Relaxed structures: NpPd3

In NpPd3, one Pd atom in 24 was replaced by Zn or Au. All runs used one cell of 32 atoms, in which the atoms and the lattice relaxed.

NpPd3 (Pm-3m), spin-polarized, relaxed in PBEsol:
{"group": "Pm-3m", "cell": {"a": 4.076}, "sites": [["Np", "1a", 0, 0, 0], ["Pd", "3c", 0, 0.5, 0.5]]}

Zn substituting for Pd in NpPd3 (Pm-3m), 1 in 24, spin-polarized, relaxed in PBEsol:
{"group": "P4/mmm", "cell": {"a": 8.202, "c": 8.095}, "sites": [["Np", "4j", 0.2508, 0.2508, 0], ["Np", "4k", 0.2451, 0.2451, 0.5], ["Pd", "1a", 0, 0, 0], ["Pd", "1b", 0, 0, 0.5], ["Pd", "1c", 0.5, 0.5, 0], ["Pd", "2e", 0, 0.5, 0.5], ["Pd", "2f", 0, 0.5, 0], ["Pd", "8s", 0, 0.2508, 0.2488], ["Pd", "8t", 0.2521, 0.5, 0.2558], ["Zn", "1d", 0.5, 0.5, 0.5]]}
